Relaxed structures: Al2SiO5

In Al2SiO5, one O atom in 20 (next to 1 Al and 1 Si) was replaced by H or C. All runs used one cell of 32 atoms, in which the atoms and the lattice relaxed.

H substituting for O (next to 1 Al and 1 Si) in Al2SiO5 (Pnma), 1 in 20, spin-polarized, relaxed in HSE06:
32
Lattice="0 5.75 0 -0.0307 0 7.6284 7.6403 0 -0.0311" pbc="T T T"
Al 7.62 2.881 -0.017
Al 7.62 5.744 -0.017
O 3.801 4.313 0.174
O 0.603 1.438 0.983
O 5.926 2.956 0.99
O 5.926 5.669 0.99
Al 4.973 1.438 1.09
O 0.664 4.313 1.108
Si 5.017 4.313 1.188
Al 1.239 1.438 2.584
O 4.291 1.438 2.713
Si 1.198 4.313 2.661
O 4.49 4.313 2.738
O 2.116 2.964 2.86
O 2.116 5.661 2.86
H 7.575 1.438 3.557
O 0.013 4.313 3.707
Al 3.826 0.002 3.816
Al 3.826 2.873 3.816
O 5.532 0.087 4.735
O 5.532 2.788 4.735
O 3.124 1.438 4.896
O 3.324 4.313 4.9
Al 6.462 4.313 4.907
Si 6.46 1.438 5.039
Si 2.564 1.438 6.443
Al 2.638 4.313 6.511
O 7.074 4.313 6.549
O 1.663 0.068 6.624
O 1.663 2.807 6.624
O 6.788 1.438 6.659
O 3.762 1.438 7.474

H substituting for O (next to 1 Al and 1 Si) in Al2SiO5 (Pnma), 1 in 20, spin-polarized, relaxed in PBEsol:
32
Lattice="0 5.7748 0 -0.0143 0 7.5882 7.7172 0 -0.0143" pbc="T T T"
Al 7.706 2.894 -0.004
Al 7.706 5.768 -0.004
O 3.839 4.331 0.17
O 0.575 1.444 1.01
O 5.994 2.967 0.966
O 5.994 5.695 0.966
Al 5.034 1.444 1.072
O 0.672 4.331 1.082
Si 5.08 4.331 1.168
Al 1.267 1.444 2.617
Si 1.24 4.331 2.631
O 4.374 1.444 2.707
O 4.578 4.331 2.735
O 2.194 2.989 2.787
O 2.194 5.673 2.787
O 0.041 4.331 3.688
Al 3.855 2.892 3.783
Al 3.855 5.77 3.783
H 7.704 1.444 3.919
O 5.54 0.067 4.755
O 3.139 1.444 4.845
O 5.54 2.82 4.755
O 3.325 4.331 4.86
Al 6.521 4.331 4.881
Si 6.446 1.444 5.016
Si 2.6 1.444 6.407
Al 2.662 4.331 6.484
O 7.173 4.331 6.512
O 1.687 0.073 6.598
O 6.922 1.444 6.595
O 1.687 2.814 6.598
O 3.833 1.444 7.411

H substituting for O (next to 1 Al and 1 Si) in Al2SiO5 (Pnma), 1 in 20, spin-polarized, relaxed in r2SCAN:
32
Lattice="0 5.7548 0 -0.032 0 7.6403 7.6114 0 -0.0326" pbc="T T T"
Al 7.595 2.883 -0.018
Al 7.595 5.749 -0.018
O 3.786 4.316 0.184
O 0.619 1.439 0.977
O 5.916 2.959 1.002
O 5.916 5.673 1.002
Al 4.962 1.439 1.094
O 0.675 4.316 1.105
Si 5.005 4.316 1.199
Al 1.23 1.439 2.586
O 4.276 1.439 2.715
Si 1.19 4.316 2.663
O 4.473 4.316 2.748
O 2.104 2.964 2.875
O 2.104 5.668 2.875
H 7.506 1.439 3.492
O -0.002 4.316 3.703
Al 3.811 0.004 3.824
Al 3.811 2.873 3.824
O 5.511 0.091 4.742
O 5.511 2.786 4.742
O 3.108 1.439 4.902
O 3.312 4.316 4.912
Al 6.431 4.316 4.918
Si 6.445 1.439 5.052
Si 2.553 1.439 6.45
Al 2.628 4.316 6.523
O 1.65 0.067 6.63
O 1.65 2.811 6.63
O 7.038 4.316 6.561
O 6.75 1.439 6.678
O 3.754 1.439 7.481

C substituting for O (next to 1 Al and 1 Si) in Al2SiO5 (Pnma), 1 in 20, spin-polarized, relaxed in HSE06:
32
Lattice="0 5.7603 0 -0.0343 0 7.5387 7.7399 0 -0.0352" pbc="T T T"
Al 7.73 2.885 -0.032
Al 7.73 5.755 -0.032
O 3.861 4.32 0.152
O 5.999 2.96 0.933
O 5.999 5.681 0.933
O 0.565 1.44 1.007
Al 5.047 1.44 1.062
O 0.66 4.32 1.074
Si 5.095 4.32 1.143
Al 1.331 1.44 2.565
Si 1.236 4.32 2.609
O 4.369 1.44 2.685
O 2.194 2.991 2.747
O 4.587 4.32 2.703
O 2.194 5.649 2.747
O 0.029 4.32 3.641
Al 3.85 2.891 3.755
Al 3.85 5.75 3.755
C 0.014 1.44 3.91
O 5.52 0.052 4.744
O 5.52 2.828 4.744
O 3.147 1.44 4.814
O 3.302 4.32 4.815
Al 6.537 4.32 4.811
Si 6.376 1.44 4.98
Si 2.593 1.44 6.363
Al 2.651 4.32 6.439
O 7.194 4.32 6.434
O 6.936 1.44 6.512
O 1.692 0.075 6.568
O 1.692 2.805 6.568
O 3.819 1.44 7.366

C substituting for O (next to 1 Al and 1 Si) in Al2SiO5 (Pnma), 1 in 20, spin-polarized, relaxed in PBEsol:
32
Lattice="0 5.7813 0 -0.0313 0 7.5513 7.7457 0 -0.0322" pbc="T T T"
Al 7.736 2.896 -0.03
Al 7.736 5.776 -0.03
O 3.855 4.336 0.168
O 6.018 2.971 0.943
O 6.018 5.701 0.943
O 0.571 1.445 1.01
Al 5.06 1.445 1.06
O 0.673 4.336 1.064
Si 5.106 4.336 1.152
Al 1.341 1.445 2.576
Si 1.246 4.336 2.608
O 4.381 1.445 2.69
O 2.213 3.003 2.741
O 4.609 4.336 2.725
O 2.213 5.669 2.741
O 0.027 4.336 3.64
Al 3.855 2.901 3.762
Al 3.855 5.771 3.762
C 0.019 1.445 3.924
O 5.51 0.052 4.767
O 3.135 1.445 4.809
O 5.51 2.839 4.767
O 3.296 4.336 4.823
Al 6.535 4.336 4.82
Si 6.379 1.445 4.994
Si 2.591 1.445 6.37
O 7.195 4.336 6.447
O 6.932 1.445 6.538
Al 2.648 4.336 6.455
O 1.682 0.075 6.575
O 1.682 2.815 6.575
O 3.834 1.445 7.366

C substituting for O (next to 1 Al and 1 Si) in Al2SiO5 (Pnma), 1 in 20, spin-polarized, relaxed in r2SCAN:
32
Lattice="0 5.7649 0 -0.0328 0 7.5387 7.7283 0 -0.0337" pbc="T T T"
Al 7.718 2.888 -0.031
Al 7.718 5.759 -0.031
O 3.851 4.324 0.16
O 5.997 2.963 0.937
O 5.997 5.684 0.937
O 0.568 1.441 1.008
Al 5.045 1.441 1.061
O 0.666 4.324 1.069
Si 5.091 4.324 1.147
Al 1.332 1.441 2.567
Si 1.239 4.324 2.604
O 4.37 1.441 2.685
O 2.198 2.994 2.742
O 4.588 4.324 2.709
O 2.198 5.654 2.742
O 0.028 4.324 3.636
Al 3.845 2.893 3.755
Al 3.845 5.755 3.755
C 0.018 1.441 3.917
O 5.505 0.053 4.751
O 3.136 1.441 4.81
O 5.505 2.83 4.751
O 3.291 4.324 4.816
Al 6.523 4.324 4.811
Si 6.365 1.441 4.984
Si 2.588 1.441 6.361
Al 2.644 4.324 6.441
O 7.18 4.324 6.433
O 6.921 1.441 6.518
O 1.685 0.076 6.567
O 1.685 2.806 6.567
O 3.82 1.441 7.361
